Relaxed structures: RhPO5

One point defect at a time was put into RhPO5: O vacancy (site 1 of 3); Rh vacancy. The perfect cell has 28 atoms. Its lattice was held, and the atoms relaxed.

RhPO5 (C2/c), spin-polarized, relaxed in r2SCAN:
{"group": "C2/c", "cell": {"a": 6.506, "b": 8.073, "c": 6.958, "beta": 115.54}, "sites": [["O", "4e", 0, 0.0802, 0.75], ["O", "8f", 0.1137, 0.2164, 0.1389], ["O", "8f", 0.1809, 0.4345, 0.4155], ["P", "4e", 0, 0.3225, 0.25], ["Rh", "4a", 0, 0, 0]]}

RhPO5 (C2/c), spin-polarized, relaxed in PBEsol (doubtful):
{"group": "C2/c", "cell": {"a": 6.461, "b": 8.115, "c": 6.924, "beta": 115.36}, "sites": [["O", "4e", 0, 0.0826, 0.75], ["O", "8f", 0.1171, 0.2137, 0.1394], ["O", "8f", 0.1815, 0.432, 0.4172], ["P", "4e", 0, 0.3197, 0.25], ["Rh", "4a", 0, 0, 0]]}

A neutral O vacancy (site 1 of 3) in RhPO5 (C2/c), 28-atom cell, spin-polarized, relaxed in r2SCAN:
27
Lattice="6.5058 0 -0.0367 -0.2879 -4.0367 -6.2765 -0.2879 4.0367 -6.2765" pbc="T T T"
Rh 5.838 0.048 -12.444
O 5.144 0.812 -10.947
O 2.612 0.51 -9.956
Rh 4.448 -0.01 -9.404
O -0.222 -0.574 -8.9
O 1.529 -2.344 -8.522
O 4.806 1.745 -8.513
P 0.453 -1.46 -7.85
O 3.706 -0.771 -7.869
P 3.706 2.604 -7.869
O 5.884 -2.344 -7.215
O 2.607 1.745 -7.225
O 1.129 -0.574 -6.8
O 4.354 3.516 -6.808
Rh 2.964 -0.01 -6.333
O 4.801 0.51 -5.781
O 1.47 -3.501 -5.729
O 3.284 -1.77 -5.444
O -0.007 2.32 -5.43
O 2.269 0.812 -4.79
P 2.243 -2.623 -4.721
P 5.457 1.414 -4.74
O 1.202 -1.717 -3.994
O 4.417 2.266 -4.017
O 6.231 0.535 -3.732
Rh 1.575 0.048 -3.294
O 3.347 -0.52 -2.652

A neutral O vacancy (site 1 of 3) in RhPO5 (C2/c), 28-atom cell, spin-polarized, relaxed in PBEsol (doubtful):
27
Lattice="6.4612 0 -0.0293 -0.2929 -4.0575 -6.2555 -0.2929 4.0575 -6.2555" pbc="T T T"
Rh 5.794 0.043 -12.41
O 5.095 0.803 -10.897
O 2.581 0.521 -9.916
Rh 4.406 -0.012 -9.382
O -0.234 -0.583 -8.877
O 1.525 -2.358 -8.503
O 4.775 1.738 -8.498
P 0.442 -1.482 -7.823
O 3.672 -0.741 -7.838
P 3.672 2.591 -7.838
O 5.819 -2.358 -7.172
O 2.569 1.738 -7.178
O 1.117 -0.583 -6.769
O 4.335 3.517 -6.789
Rh 2.938 -0.012 -6.293
O 4.763 0.521 -5.759
O 1.455 -3.507 -5.721
O 3.273 -1.763 -5.418
O 0.01 2.339 -5.419
O 2.25 0.803 -4.778
P 2.214 -2.616 -4.7
P 5.423 1.442 -4.72
O 1.166 -1.719 -3.971
O 4.365 2.295 -4.002
O 6.182 0.551 -3.699
Rh 1.55 0.043 -3.265
O 3.302 -0.54 -2.63

A neutral Rh vacancy in RhPO5 (C2/c), 28-atom cell, spin-polarized, relaxed in r2SCAN:
{"group": "P-1", "cell": {"a": 6.506, "b": 7.468, "c": 7.468, "alpha": 65.44, "beta": 88.06, "gamma": 88.06}, "sites": [["O", "2i", 0.0207, 0.784, 0.3337], ["O", "2i", 0.0312, 0.8609, 0.7095], ["O", "2i", 0.1443, 0.4501, 0.3016], ["O", "2i", 0.2081, 0.3828, 0.961], ["O", "2i", 0.2346, 0.9934, 0.899], ["O", "2i", 0.2688, 0.5184, 0.5991], ["O", "2i", 0.3055, 0.1061, 0.5366], ["O", "2i", 0.351, 0.0289, 0.2306], ["O", "2i", 0.4512, 0.6866, 0.1846], ["O", "2i", 0.4636, 0.6527, 0.7959], ["P", "2i", 0.1373, 0.0467, 0.6989], ["P", "2i", 0.3782, 0.4621, 0.7967], ["Rh", "1g", 0, 0.5, 0.5], ["Rh", "2i", 0.2559, 0.2408, 0.2448]]}

A neutral Rh vacancy in RhPO5 (C2/c), 28-atom cell, spin-polarized, relaxed in PBEsol:
{"group": "P-1", "cell": {"a": 6.461, "b": 7.462, "c": 7.462, "alpha": 65.88, "beta": 87.97, "gamma": 87.97}, "sites": [["O", "2i", 0.017, 0.7811, 0.3298], ["O", "2i", 0.0323, 0.8631, 0.7136], ["O", "2i", 0.1419, 0.4393, 0.307], ["O", "2i", 0.203, 0.3878, 0.9612], ["O", "2i", 0.2611, 0.9988, 0.8901], ["O", "2i", 0.2672, 0.5249, 0.5985], ["O", "2i", 0.3082, 0.1048, 0.5299], ["O", "2i", 0.3475, 0.0345, 0.2251], ["O", "2i", 0.4546, 0.693, 0.1864], ["O", "2i", 0.4681, 0.6492, 0.8007], ["P", "2i", 0.1459, 0.0494, 0.7007], ["P", "2i", 0.3791, 0.4586, 0.7978], ["Rh", "1g", 0, 0.5, 0.5], ["Rh", "2i", 0.2532, 0.2427, 0.2414]]}
